Trigonal Mg3Hg2Zn3S8 from first principles

This crystal was derived from Cd3Hg2Zn3S8 (P3m1; itself made from ZnS by substitution) by replacing Cd by Mg.

We optimised the atoms and lattice with plane-wave HSE06 in VASP, keeping the symmetry. For comparison we relaxed it with r2SCAN (VASP) and the machine-learned potential PET-OMat-S.

Computing times, on virtual CPUs of a shared Intel Xeon server
Method | k-points | One run
HSE06 (VASP) | 4×4×1 | 5.8 min on 8 CPUs
r2SCAN (VASP) | 8×8×1 | 5.2 min on 4 CPUs
PET-OMat-S | n/a | under 1 s on 1 CPU
One run is the wall time to compute the 16-atom cell from scratch, at fixed geometry with those k-points, plus any analysis of its bands, orbitals and charges, which differs between methods. Semilocal runs correct the energies, forces and stresses of HSE06 (VASP) for a coarse k-mesh, and a single run's time leaves them out.

Spin-orbit coupling is left out of the properties listed below, though the crystal holds Hg. The formation energy's elemental references include the S8 molecule. The HSE06 k-mesh is coarse, which can put its gap about 0.05 eV off.

The crystal is trigonal, P3m1 (No. 156), with a = 3.984 Å, c = 26.114 Å. Its sites are S 1a (0, 0, 0.4767), 1c (2/3, 1/3, 0.2157), 1b (1/3, 2/3, 0.3397), 1b (1/3, 2/3, 0.0984), 1a (0, 0, 0.9610), 1c (2/3, 1/3, 0.7190), 1b (1/3, 2/3, 0.8363), 1b (1/3, 2/3, 0.6010); Zn 1c (2/3, 1/3, 0.1257), 1c (2/3, 1/3, 0.6290), 1b (1/3, 2/3, 0.7463); Mg 1b (1/3, 2/3, 0.2461), 1a (0, 0, 0.8672), 1b (1/3, 2/3, 0.5071); Hg 1a (0, 0, 0.3797), 1b (1/3, 2/3, 0.0012).

At 0 K, PET-OMat-S finds no imaginary vibration in a supercell of 64 atoms.

Property | HSE06 | r2SCAN | PET-OMat-S
Band gap (eV) | 2.05 | 1.43 | n/a
Formation energy (eV/atom) | −0.965 | −1.010 | −0.846
Volume per atom (Å³) | 22.43 | 22.25 | 22.91
Bulk modulus (GPa) | n/a | n/a | 57

In HSE06 the gap is direct; the valence edge is mainly S p and Hg d; the conduction edge is mainly S s and Hg s.